Bi7AsTe4 (P3m1)

This crystal was derived from Bi7AsSe4 (P3m1; itself made from Bi2Se by substitution) by replacing Se by Te.

We optimised the atoms and lattice with plane-wave PBE+D3(BJ) in GPAW, keeping the symmetry.

Computing times, on virtual CPUs of a shared server
Method | k-points | One run
PBE+D3(BJ) (GPAW) | 8×8×1 | 2 min on 4 CPUs
r2SCAN+rVV10 (VASP) | 8×8×1 | not given
One run is the wall time to compute the 12-atom cell from scratch, at fixed geometry with those k-points, plus any analysis of its bands, orbitals and charges, which differs between methods.

The density of states is a broadened average over interpolated bands, and can be 20% or more from the value at the Fermi level itself.

The crystal is trigonal (P3m1). Its primitive cell in extended XYZ format, in Å:
12
Lattice="3.6912 0 -2.1311 -3.6912 0 -2.1311 0 24.4138 0" pbc="T T T"
As 0 2.931 0
Te -1.23 5.005 -2.131
Te 1.23 19.276 -2.131
Te 0 15.414 0
Te 0 8.877 0
Bi -1.23 11.164 -2.131
Bi 1.23 13.066 -2.131
Bi -1.23 17.34 -2.131
Bi 1.23 6.894 -2.131
Bi -1.23 23.428 -2.131
Bi 1.23 1.489 -2.131
Bi 0 21.6 0

Method | Formation energy (eV/atom) | Volume per atom (Å³) | Density of states within 0.4 eV of E_F (states/eV per atom)
PBE+D3(BJ) | −0.070 | 32.01 | 0.47

It has no band gap in PBE+D3(BJ), and the states at the Fermi level are mainly Bi p and Te p.